Computed properties of YScIn2N4 (C2)

This crystal was built from YScIn2N4 (Pmm2; itself made from ScN by substitution) by rearranging the Sc and In atoms into a pattern of space group C2.

Method
VASP relaxed the cell in PBE, with PBE PAW potentials (N, Sc_sv, Y_sv, In_d), a 520 eV cutoff, Gaussian smearing of 0.02 eV. That geometry also served for rSCAN (VASP). A copy was also relaxed with the machine-learned potential PET-OMat-S.

Computing times, on virtual CPUs of a shared server
Method | k-points | One run
PBE (VASP) | 5×5×5 | 4.4 min on 6 CPUs
rSCAN (VASP) | 5×5×5 | 6.3 min on 12 CPUs
PET-OMat-S | n/a | under 1 s on 1 CPU
One run is the wall time to compute the 16-atom cell from scratch, at fixed geometry with those k-points, plus any analysis of its bands, orbitals and charges, which differs between methods.

Structure
data_YScIn2N4
_symmetry_space_group_name_H-M 'C2'
_symmetry_Int_Tables_number 5
_cell_length_a 6.663
_cell_length_b 13.294
_cell_length_c 5.788
_cell_angle_alpha 90
_cell_angle_beta 124.93
_cell_angle_gamma 90
loop_
_atom_site_label
_atom_site_fract_x
_atom_site_fract_y
_atom_site_fract_z
N1 0.254 0.499 0.5099
N2 0.2448 0.12 0.0013
N3 0.2455 0.2542 0.4995
N4 0.2533 0.8776 0.0206
Sc1 0 0.3789 0.5
In1 0 0.8764 0.5
Y1 0 0.7481 0
Y2 0 0.2502 0
Sc2 0 0.9986 0
In2 0 0.4986 0
In3 0 0.1226 0.5
In4 0 0.6252 0.5

Properties
Band gap (eV): PBE gives 0.80, rSCAN gives 1.21
Formation energy (eV/atom): PBE gives −0.718, PET-OMat-S gives −0.774
Volume per atom (Å³): PBE gives 13.14, PET-OMat-S gives 13.13
Bulk modulus (GPa): PET-OMat-S gives 159

In PBE the gap is nearly direct in this ordered cell; the valence edge is mainly N p; the conduction edge is mainly In s and N s.

Stability
At 0 K, PET-OMat-S finds no imaginary vibration in a supercell of 64 atoms. In PBE another ordering, of space group Pmm2, lies 9 meV/atom lower.